Relaxed structures from a DFT study of As on P's site in InP (F-43m)

They can include metastable forms and reference structures, such as a clean host or a free molecule. Learned potentials proposed many of the starting structures, and made any amorphous part.

A periodic cell (AsIn27P26), relaxed in r2SCAN+rVV10:
54
Lattice="-8.8286 0 8.8286 0 8.8286 8.8286 -8.8286 8.8286 0" pbc="T T T"
In -2.946 2.946 0.01
In -5.889 5.888 0.01
In -2.947 0.005 2.947
In -2.948 5.889 2.949
In -5.887 2.947 2.951
In -0.028 2.971 2.986
In -8.829 5.888 2.955
In -5.859 8.802 2.991
P -4.416 4.414 4.424
P -7.36 7.345 4.438
P -10.31 10.293 4.432
In -5.888 0.006 5.889
In -8.828 2.942 5.893
In -11.779 5.891 5.893
In -5.886 5.886 5.9
In -8.834 8.828 5.898
In -2.942 8.832 5.898
In -11.769 11.777 5.892
In -5.889 11.775 5.897
In -8.83 14.718 5.894
P -7.361 4.417 7.363
P -10.305 7.354 7.369
P -4.414 7.356 7.369
P -13.233 10.296 7.354
P -7.361 10.298 7.367
P -10.3 13.242 7.366
In -5.849 2.977 8.809
In -8.836 5.884 8.838
In -11.775 8.83 8.838
In -5.89 8.83 8.836
In -0.029 8.799 8.809
In -8.83 11.775 8.838
In -11.77 14.718 8.838
P -10.307 4.416 10.312
P -13.24 7.35 10.31
P -7.364 7.357 10.306
As -16.184 10.302 10.308
P -10.3 10.296 10.308
P -4.419 10.299 10.307
P -7.359 13.243 10.31
P -13.232 13.251 10.316
P -10.306 16.177 10.313
In -5.891 5.893 11.775
In -8.834 8.827 11.782
In -11.767 11.773 11.781
P -7.359 10.298 13.247
P -13.245 16.187 13.248
P -10.305 7.353 13.253
P -13.233 10.304 13.263
P -10.301 13.243 13.256
P -16.183 13.25 13.258
P -10.305 10.302 16.192
P -13.245 13.242 16.196
P -16.182 16.179 16.186

A periodic cell (AsIn27P26, charge +2), relaxed in r2SCAN+rVV10:
54
Lattice="-8.8286 0 8.8286 0 8.8286 8.8286 -8.8286 8.8286 0" pbc="T T T"
In -2.808 2.78 0.046
In -11.755 8.787 2.973
In -6.185 9.135 2.973
In -3.325 6.275 3.099
In -8.827 11.786 3.651
P -4.398 4.385 4.321
P -7.454 7.435 4.389
P -10.35 10.127 4.646
In -5.865 5.973 5.739
In -2.967 2.973 5.917
In -0.012 5.908 5.919
In -11.73 5.863 5.966
In -8.827 8.7 6.127
In -5.748 11.763 6.123
P -7.321 4.468 7.144
P -4.416 7.346 7.3
P -13.257 10.293 7.333
P -10.299 13.243 7.353
P -7.332 10.274 7.451
P -10.304 7.218 7.586
In -5.825 3.102 8.646
In -0.165 8.749 8.642
In -2.959 5.893 8.794
In -8.843 11.777 8.841
In -5.927 14.722 8.849
In -8.658 5.742 8.878
In -5.846 8.777 8.859
In -11.789 8.88 8.854
As -16.601 10.695 9.955
P -9.509 3.608 10.165
P -7.314 7.305 10.345
P -13.504 7.61 10.272
P -4.372 10.248 10.333
P -10.319 10.324 10.313
P -13.249 13.258 10.267
P -7.386 13.256 10.302
P -10.328 16.183 10.266
In -8.818 8.842 11.706
In -5.909 11.751 11.694
In -11.791 11.813 11.76
In -14.65 14.71 11.804
In -8.867 14.733 11.751
P -10.272 7.33 13.169
P -7.34 10.276 13.185
P -13.311 10.379 13.225
P -10.322 13.267 13.227
P -13.189 16.145 13.307
P -15.993 13.292 13.473
In -11.85 8.802 14.588
In -8.822 11.762 14.604
In -5.879 8.835 14.665
P -10.353 10.259 15.98
P -16.17 16.204 16.162
P -13.099 13.25 16.4

A periodic cell (AsIn64P63), relaxed in r2SCAN+rVV10:
128
Lattice="-11.7714 0 11.7714 0 11.7714 11.7714 -11.7714 11.7714 0" pbc="T T T"
In -2.944 2.943 0
In -5.887 5.886 -0.002
In -8.829 8.829 0
In -2.943 0.002 2.942
In -5.885 2.944 2.942
In -8.828 5.887 2.942
In -2.952 5.895 2.946
In -11.77 8.828 2.944
In -5.877 8.821 2.945
In -0.034 2.979 2.978
In -8.79 11.734 2.983
P -4.415 4.413 4.416
P -7.356 7.355 4.416
P -10.299 10.285 4.431
P -13.254 13.241 4.428
In -8.827 2.944 5.884
In -2.95 2.945 5.892
In -11.772 5.885 5.886
In -5.885 5.887 5.886
In -0.001 5.895 5.893
In -14.715 8.829 5.885
In -8.826 8.82 5.896
In -2.943 8.83 5.886
In -11.773 11.771 5.889
In -5.877 11.771 5.896
In -8.828 14.716 5.888
P -7.355 4.413 7.356
P -10.305 7.355 7.359
P -4.413 7.356 7.357
P -13.244 10.296 7.36
P -7.355 10.297 7.359
P -16.184 13.235 7.356
P -10.3 13.242 7.357
P -13.242 16.185 7.357
In -8.827 0.002 8.825
In -11.768 2.941 8.828
In -5.875 2.945 8.819
In -14.715 5.886 8.827
In -8.825 5.894 8.821
In -2.941 5.887 8.827
In -17.658 8.829 8.827
In -11.773 8.828 8.831
In -5.883 8.829 8.829
In -14.715 11.77 8.83
In -8.829 11.772 8.827
In -2.949 11.77 8.821
In -11.771 14.715 8.828
In -5.886 14.716 8.829
In -8.827 17.658 8.83
P -10.298 4.426 10.287
P -13.243 7.352 10.301
P -7.354 7.356 10.3
P -16.186 10.297 10.301
P -10.3 10.299 10.299
P -4.413 10.298 10.3
P -19.114 13.242 10.286
P -13.242 13.241 10.3
P -7.358 13.242 10.299
P -16.182 16.185 10.298
P -10.3 16.185 10.3
P -13.241 19.127 10.298
In -8.79 2.98 11.736
In -0.034 11.736 11.735
In -11.771 5.884 11.772
In -5.874 5.895 11.769
In -14.714 8.829 11.77
In -8.829 8.829 11.769
In -2.948 8.822 11.769
In -17.656 11.773 11.771
In -11.771 11.772 11.771
In -5.887 11.771 11.77
In -14.713 14.715 11.77
In -8.829 14.715 11.771
In -11.771 17.658 11.771
P -13.258 4.426 13.244
P -16.185 7.355 13.238
P -10.299 7.355 13.242
P -19.113 10.285 13.243
P -13.242 10.299 13.242
P -7.358 10.298 13.242
As -22.067 13.24 13.245
P -16.185 13.242 13.242
P -10.3 13.242 13.242
P -4.415 13.24 13.242
P -19.112 16.198 13.242
P -13.242 16.184 13.242
P -7.357 16.184 13.243
P -16.182 19.128 13.249
P -10.299 19.127 13.242
P -13.254 22.057 13.244
In -8.828 5.886 14.712
In -11.772 8.828 14.713
In -5.886 8.83 14.714
In -14.714 11.772 14.714
In -8.829 11.772 14.713
In -17.654 14.715 14.715
In -11.771 14.715 14.713
In -14.712 17.657 14.715
P -13.243 7.357 16.187
P -16.184 10.299 16.187
P -10.3 10.298 16.184
P -19.113 13.243 16.201
P -13.242 13.241 16.185
P -7.356 13.242 16.184
P -22.07 16.197 16.2
P -16.183 16.185 16.187
P -10.299 16.185 16.185
P -19.128 19.127 16.184
P -13.241 19.127 16.187
P -16.185 22.07 16.184
In -8.827 8.83 17.654
In -11.771 11.771 17.655
In -5.885 11.771 17.654
In -14.712 14.716 17.657
In -17.658 17.657 17.655
P -13.242 10.298 19.127
P -16.183 13.247 19.13
P -10.298 13.241 19.126
P -19.128 16.185 19.13
P -13.241 16.183 19.131
P -22.064 19.128 19.128
P -16.187 19.126 19.127
P -19.127 22.07 19.127
In -11.771 8.822 20.591
P -13.255 13.241 22.059
P -16.185 16.184 22.072
P -19.128 19.128 22.072
P -22.069 22.058 22.057

A periodic cell (AsIn27P26), relaxed in HSE06:
54
Lattice="-8.8286 0 8.8286 0 8.8286 8.8286 -8.8286 8.8286 0" pbc="T T T"
In -2.946 2.946 0.01
In -5.889 5.888 0.01
In -2.947 0.005 2.947
In -2.948 5.889 2.949
In -5.887 2.947 2.951
In -0.028 2.971 2.986
In -8.829 5.888 2.955
In -5.859 8.802 2.991
P -4.416 4.414 4.424
P -7.36 7.345 4.438
P -10.31 10.293 4.432
In -5.888 0.006 5.889
In -8.828 2.942 5.893
In -11.779 5.891 5.893
In -5.886 5.886 5.9
In -8.834 8.828 5.898
In -2.942 8.832 5.898
In -11.769 11.777 5.892
In -5.889 11.775 5.897
In -8.83 14.718 5.894
P -7.361 4.417 7.363
P -10.305 7.354 7.369
P -4.414 7.356 7.369
P -13.233 10.296 7.354
P -7.361 10.298 7.367
P -10.3 13.242 7.366
In -5.849 2.977 8.809
In -8.836 5.884 8.838
In -11.775 8.83 8.838
In -5.89 8.83 8.836
In -0.029 8.799 8.809
In -8.83 11.775 8.838
In -11.77 14.718 8.838
P -10.307 4.416 10.312
P -13.24 7.35 10.31
P -7.364 7.357 10.306
As -16.184 10.302 10.308
P -10.3 10.296 10.308
P -4.419 10.299 10.307
P -7.359 13.243 10.31
P -13.232 13.251 10.316
P -10.306 16.177 10.313
In -5.891 5.893 11.775
In -8.834 8.827 11.782
In -11.767 11.773 11.781
P -7.359 10.298 13.247
P -13.245 16.187 13.248
P -10.305 7.353 13.253
P -13.233 10.304 13.263
P -10.301 13.243 13.256
P -16.183 13.25 13.258
P -10.305 10.302 16.192
P -13.245 13.242 16.196
P -16.182 16.179 16.186

A periodic cell (AsIn27P26, charge +2), relaxed in HSE06:
54
Lattice="-8.8286 0 8.8286 0 8.8286 8.8286 -8.8286 8.8286 0" pbc="T T T"
In -11.757 8.786 2.973
In -6.17 9.121 2.982
In -3.341 6.287 3.135
In -8.836 11.793 3.622
P -4.405 4.385 4.337
P -7.446 7.434 4.388
P -10.354 10.14 4.637
In -5.875 5.968 5.752
In -2.97 2.969 5.929
In -8.84 14.738 5.928
In -11.729 5.864 5.964
In -8.825 8.712 6.109
In -5.761 11.761 6.111
P -7.321 4.457 7.151
P -4.417 7.349 7.298
P -13.258 10.288 7.343
P -7.333 10.272 7.447
P -10.304 13.248 7.361
P -10.295 7.225 7.571
In -0.159 8.748 8.647
In -5.823 3.1 8.652
In -2.965 5.898 8.8
In -8.841 11.777 8.839
In -8.651 5.747 8.867
In -5.844 8.781 8.857
In -11.784 8.871 8.855
In -2.816 11.6 8.862
In -5.921 14.718 8.851
As -16.59 10.686 9.946
P -9.495 3.591 10.131
P -7.316 7.312 10.34
P -13.497 7.603 10.279
P -10.318 10.322 10.31
P -4.373 10.252 10.335
P -13.249 13.258 10.273
P -7.387 13.258 10.301
P -10.327 16.184 10.269
In -8.821 8.841 11.707
In -5.907 11.757 11.695
In -11.79 11.809 11.757
In -14.656 14.713 11.802
In -8.866 14.735 11.752
P -10.275 7.338 13.183
P -7.337 10.275 13.182
P -13.312 10.377 13.224
P -10.323 13.266 13.225
P -13.194 16.146 13.307
P -16.005 13.293 13.464
In -11.847 8.814 14.6
In -8.821 11.761 14.6
In -5.881 8.834 14.672
P -10.34 10.26 15.988
P -16.166 16.201 16.17
P -13.105 13.245 16.385

A periodic cell (AsIn27P26), relaxed in DD-RSH-CAM:
54
Lattice="-8.8286 0 8.8286 0 8.8286 8.8286 -8.8286 8.8286 0" pbc="T T T"
In -2.946 2.946 0.01
In -5.889 5.888 0.01
In -2.947 0.005 2.947
In -2.948 5.889 2.949
In -5.887 2.947 2.951
In -0.028 2.971 2.986
In -8.829 5.888 2.955
In -5.859 8.802 2.991
P -4.416 4.414 4.424
P -7.36 7.345 4.438
P -10.31 10.293 4.432
In -5.888 0.006 5.889
In -8.828 2.942 5.893
In -11.779 5.891 5.893
In -5.886 5.886 5.9
In -8.834 8.828 5.898
In -2.942 8.832 5.898
In -11.769 11.777 5.892
In -5.889 11.775 5.897
In -8.83 14.718 5.894
P -7.361 4.417 7.363
P -10.305 7.354 7.369
P -4.414 7.356 7.369
P -13.233 10.296 7.354
P -7.361 10.298 7.367
P -10.3 13.242 7.366
In -5.849 2.977 8.809
In -8.836 5.884 8.838
In -11.775 8.83 8.838
In -5.89 8.83 8.836
In -0.029 8.799 8.809
In -8.83 11.775 8.838
In -11.77 14.718 8.838
P -10.307 4.416 10.312
P -13.24 7.35 10.31
P -7.364 7.357 10.306
As -16.184 10.302 10.308
P -10.3 10.296 10.308
P -4.419 10.299 10.307
P -7.359 13.243 10.31
P -13.232 13.251 10.316
P -10.306 16.177 10.313
In -5.891 5.893 11.775
In -8.834 8.827 11.782
In -11.767 11.773 11.781
P -7.359 10.298 13.247
P -13.245 16.187 13.248
P -10.305 7.353 13.253
P -13.233 10.304 13.263
P -10.301 13.243 13.256
P -16.183 13.25 13.258
P -10.305 10.302 16.192
P -13.245 13.242 16.196
P -16.182 16.179 16.186

A periodic cell (AsIn27P26, charge +2), relaxed in DD-RSH-CAM:
54
Lattice="-8.8286 0 8.8286 0 8.8286 8.8286 -8.8286 8.8286 0" pbc="T T T"
In -11.758 8.786 2.971
In -6.181 9.132 2.973
In -3.327 6.275 3.109
In -8.831 11.789 3.635
P -4.398 4.383 4.329
P -7.445 7.439 4.384
P -10.356 10.132 4.643
In -5.871 5.969 5.744
In -2.971 2.968 5.928
In -8.837 14.738 5.928
In -11.728 5.864 5.965
In -8.825 8.705 6.115
In -5.753 11.761 6.116
P -7.321 4.462 7.147
P -4.417 7.349 7.298
P -13.258 10.285 7.344
P -7.332 10.271 7.445
P -10.303 13.248 7.36
P -10.298 7.22 7.579
In -0.16 8.749 8.647
In -5.825 3.099 8.652
In -2.965 5.898 8.8
In -8.841 11.776 8.838
In -8.652 5.744 8.872
In -5.844 8.78 8.857
In -11.784 8.87 8.857
In -2.814 11.602 8.867
In -5.92 14.718 8.853
As -16.602 10.697 9.948
P -9.504 3.599 10.148
P -7.318 7.313 10.341
P -13.504 7.61 10.279
P -10.318 10.324 10.31
P -4.375 10.253 10.336
P -13.249 13.257 10.273
P -7.389 13.259 10.301
P -10.326 16.184 10.269
In -8.823 8.841 11.707
In -5.908 11.758 11.695
In -11.791 11.808 11.759
In -14.655 14.714 11.801
In -8.864 14.735 11.753
P -10.274 7.331 13.177
P -7.337 10.276 13.182
P -13.316 10.375 13.221
P -10.323 13.267 13.225
P -13.192 16.145 13.307
P -15.995 13.295 13.469
In -11.848 8.81 14.593
In -8.821 11.76 14.601
In -5.881 8.833 14.67
P -10.345 10.26 15.985
P -16.163 16.202 16.171
P -13.099 13.249 16.391
